Relaxed structures: Ni2AlAs

Films of Ni2AlAs with (010) faces were cut to different thicknesses. Each has the bulk's composition, and bare surfaces. Indices refer to the conventional cell of the ordered crystal (Pmc21). The in-plane lattice was held at the bulk's, and all atoms relaxed.

The (010) surface of Ni2AlAs (Pmc21), 5.6 Å film, relaxed in PBEsol (VASP):
8
Lattice="5.2513 0 0 0 3.5629 0 0 0 17.8579" pbc="T T F"
As 3.77 0 6.604
Ni 4.537 1.781 7.718
Al 1.751 1.781 7.75
Ni 3.07 0 8.894
Ni 0.444 0 8.964
Ni 1.911 1.781 10.14
Al 4.376 1.781 10.108
As 1.145 0 11.254

The (010) surface of Ni2AlAs (Pmc21), 11.1 Å film, relaxed in PBEsol (VASP):
16
Lattice="5.2513 0 0 0 3.5629 0 0 0 23.4233" pbc="T T F"
As 3.347 0 6.517
Ni 4.251 1.781 7.497
Al 1.681 1.781 7.799
Ni 0.27 0 8.537
Ni 2.904 0 9.017
Al 4.503 1.781 9.804
As 1.268 0 10.693
Ni 2.78 1.781 11.381
Ni 0.154 1.781 12.042
As 3.894 0 12.73
Al 1.878 1.781 13.619
Ni 0.279 0 14.406
Ni 2.896 0 14.886
Al 4.307 1.781 15.624
Ni 1.625 1.781 15.927
As 0.722 0 16.906

The (010) surface of Ni2AlAs (Pmc21), 16.7 Å film, relaxed in PBEsol (VASP):
24
Lattice="5.2513 0 0 0 3.5629 0 0 0 28.9887" pbc="T T F"
As 3.251 0 6.54
Ni 4.163 1.781 7.514
Al 1.601 1.781 7.822
Ni 0.183 0 8.541
Ni 2.816 0 9.049
Al 4.422 1.781 9.82
As 1.168 0 10.701
Ni 2.685 1.781 11.376
Ni 0.126 1.781 12.064
As 3.746 0 12.633
Al 1.844 1.781 13.715
Ni 0.251 0 14.105
Ni 2.876 0 14.884
Al 4.47 1.781 15.274
As 1.121 0 16.356
Ni 2.751 1.781 16.924
Ni 0.059 1.781 17.613
As 3.794 0 18.288
Al 1.796 1.781 19.169
Ni 0.191 0 19.94
Ni 2.808 0 20.448
Al 4.226 1.781 21.167
Ni 1.538 1.781 21.475
As 0.626 0 22.449
